Relaxed structures: Ta2O5

The crystal structure of Ta2O5 was changed from Cm to Pmmn or I4/mmm. The composition was held, and the atoms and the lattice relaxed within each structure's symmetry.

Ta2O5 (Cm), relaxed in BLYP (SIESTA):
{"group": "Cm", "cell": {"a": 12.848, "b": 7.18, "c": 7.255, "beta": 121.73}, "sites": [["O", "2a", 0.0652, 0, 0.8936], ["O", "2a", 0.1975, 0, 0.6615], ["O", "2a", 0.2132, 0.5, 0.7024], ["O", "2a", 0.2827, 0, 0.29], ["O", "2a", 0.3297, 0.5, 0.3177], ["O", "2a", 0.4546, 0.5, 0.0678], ["O", "2a", 0.4739, 0, 0.8666], ["O", "4b", 0.1223, 0.3084, 0.2851], ["O", "4b", 0.1616, 0.2943, 0.9612], ["O", "4b", 0.3638, 0.2685, 0.6513], ["O", "4b", 0.3654, 0.1971, 0.0338], ["Ta", "2a", 0.2388, 0.5, 0.4688], ["Ta", "2a", 0.2494, 0, 0.9839], ["Ta", "2a", 0.2805, 0.5, 0.019], ["Ta", "2a", 0.3128, 0, 0.5764], ["Ta", "4b", 0.0128, 0.2354, 0.9843]]}

Ta2O5 (I4/mmm), unstable to distortion according to a learned potential, relaxed in BLYP (SIESTA):
{"group": "I4/mmm", "cell": {"a": 5.333, "c": 9.623}, "sites": [["O", "2a", 0, 0, 0], ["O", "8f", 0.25, 0.25, 0.25], ["Ta", "4e", 0, 0, 0.1983]]}
